Tetragonal CoNiGe4 from first principles

CoNiGe4 was derived from CoNiSi4 (P4/mmm; itself made from CoSi2 by substitution) by replacing Si by Ge.

The geometry is from PBE (VASP, 500 eV cutoff) under symmetry constraints. Single-point runs followed with r2SCAN (VASP). Values from the machine-learned potential PET-OMat-S follow a separate relaxation.

Computing times, on virtual CPUs of a shared server
Method | k-points | One run
PBE (VASP) | 11×11×8 | 2.4 min on 2 CPUs
r2SCAN (VASP) | 11×11×8 | 7.7 min on 2 CPUs
PET-OMat-S | n/a | under 1 s on 1 CPU
One run is the wall time to compute the 6-atom cell from scratch, at fixed geometry with those k-points, plus any analysis of its bands, orbitals and charges, which differs between methods.

The density of states is a broadened average over interpolated bands, and can be 20% or more from the value at the Fermi level itself. The properties listed below are for a state with no moment on Co or Ni.

Method | Formation energy (eV/atom) | Volume per atom (Å³) | Bulk modulus (GPa) | Density of states within 0.4 eV of E_F (states/eV per atom)
PBE | −0.163 | 15.47 | n/a | 0.39
PET-OMat-S | −0.165 | 15.25 | 125 | n/a
r2SCAN | n/a | n/a | n/a | 0.34

It has no band gap in PBE.

At 0 K, PET-OMat-S finds no imaginary vibration in a supercell of 48 atoms.

The crystal is tetragonal (P4/mmm). Its primitive cell in fractional coordinates:
a, b, c = 4.033, 4.033, 5.708 Å; α, β, γ = 90°, 90°, 90°
Ge 0.5 0 0.7534
Ge 0.5 0 0.2466
Ge 0 0.5 0.2466
Ge 0 0.5 0.7534
Co 0 0 0
Ni 0.5 0.5 0.5